Relaxed structures: LaAg4Si2

In LaAg4Si2, a fraction x of the Ag atoms was replaced by Cu. Every composition used one cell of 14 atoms with 8 of these sites, and the atoms and the lattice relaxed.

LaAg4Si2 (P2/m), relaxed in r2SCAN (VASP):
{"group": "P2/m", "cell": {"a": 4.306, "b": 4.308, "c": 7.518, "beta": 106.59}, "sites": [["Ag", "2m", 0.3188, 0, 0.6379], ["Ag", "2n", 0.1813, 0.5, 0.3621], ["La", "1a", 0, 0, 0], ["Si", "2n", 0.4175, 0.5, 0.8363]]}

LaAg4Si2 (P2/m), relaxed in PBEsol (GPAW):
{"group": "P2/m", "cell": {"a": 4.257, "b": 4.258, "c": 7.443, "beta": 106.58}, "sites": [["Ag", "2m", 0.3186, 0, 0.6372], ["Ag", "2n", 0.1816, 0.5, 0.3629], ["La", "1a", 0, 0, 0], ["Si", "2n", 0.4168, 0.5, 0.8344]]}

LaCuAg3Si2 (Pm), relaxed in r2SCAN (VASP):
{"group": "Pm", "cell": {"a": 4.317, "b": 4.205, "c": 7.36, "beta": 107.03}, "sites": [["Ag", "1a", 0.3149, 0, 0.631], ["Ag", "1b", 0.1821, 0.5, 0.3643], ["Ag", "1b", 0.8148, 0.5, 0.6299], ["Cu", "1a", 0.6769, 0, 0.352], ["La", "1a", 0.0026, 0, 0.0054], ["Si", "1b", 0.4193, 0.5, 0.8388], ["Si", "1b", 0.5894, 0.5, 0.1787]]}

LaCuAg3Si2 (Pm), relaxed in PBEsol (GPAW):
{"group": "Pm", "cell": {"a": 4.263, "b": 4.167, "c": 7.301, "beta": 106.95}, "sites": [["Ag", "1a", 0.3148, 0, 0.6301], ["Ag", "1b", 0.1822, 0.5, 0.3643], ["Ag", "1b", 0.8149, 0.5, 0.6299], ["Cu", "1a", 0.678, 0, 0.3555], ["La", "1a", 0.0027, 0, 0.0055], ["Si", "1b", 0.4181, 0.5, 0.8364], ["Si", "1b", 0.5894, 0.5, 0.1783]]}

LaCu2Ag2Si2 (P2/m), relaxed in r2SCAN (VASP):
{"group": "P2/m", "cell": {"a": 4.16, "b": 4.362, "c": 6.998, "beta": 107.23}, "sites": [["Ag", "2m", 0.3152, 0, 0.6305], ["Cu", "2n", 0.1859, 0.5, 0.3722], ["La", "1a", 0, 0, 0], ["Si", "2n", 0.4091, 0.5, 0.8168]]}

LaCu2Ag2Si2 (P2/m), relaxed in PBEsol (GPAW):
{"group": "P2/m", "cell": {"a": 4.122, "b": 4.301, "c": 6.987, "beta": 107.08}, "sites": [["Ag", "2m", 0.315, 0, 0.6305], ["Cu", "2n", 0.1857, 0.5, 0.3724], ["La", "1a", 0, 0, 0], ["Si", "2n", 0.41, 0.5, 0.8182]]}

La2Cu7AgSi4 (Cm), relaxed in PBEsol (GPAW):
{"group": "Cm", "cell": {"a": 8.276, "b": 8.381, "c": 6.649, "beta": 108.07}, "sites": [["Ag", "2a", 0.1454, 0.5, 0.5954], ["Cu", "2a", 0.1644, 0, 0.6349], ["Cu", "2a", 0.3201, 0, 0.372], ["Cu", "2a", 0.3687, 0.5, 0.3805], ["Cu", "4b", 0.0945, 0.2285, 0.3801], ["Cu", "4b", 0.4041, 0.2464, 0.6172], ["La", "2a", 0.003, 0.5, 0.0137], ["La", "2a", 0.4974, 0.5, 0.9914], ["Si", "4b", 0.2027, 0.2446, 0.81], ["Si", "4b", 0.2992, 0.2508, 0.1987]]}

LaCu4Si2 (P2/m), relaxed in r2SCAN (VASP):
{"group": "P2/m", "cell": {"a": 4.144, "b": 4.152, "c": 6.632, "beta": 108.19}, "sites": [["Cu", "2m", 0.3082, 0, 0.6175], ["Cu", "2n", 0.1923, 0.5, 0.3844], ["La", "1a", 0, 0, 0], ["Si", "2n", 0.4012, 0.5, 0.8015]]}

LaCu4Si2 (P2/m), relaxed in PBEsol (GPAW):
{"group": "P2/m", "cell": {"a": 4.118, "b": 4.121, "c": 6.619, "beta": 108.11}, "sites": [["Cu", "2m", 0.3089, 0, 0.6177], ["Cu", "2n", 0.1912, 0.5, 0.383], ["La", "1a", 0, 0, 0], ["Si", "2n", 0.4026, 0.5, 0.804]]}
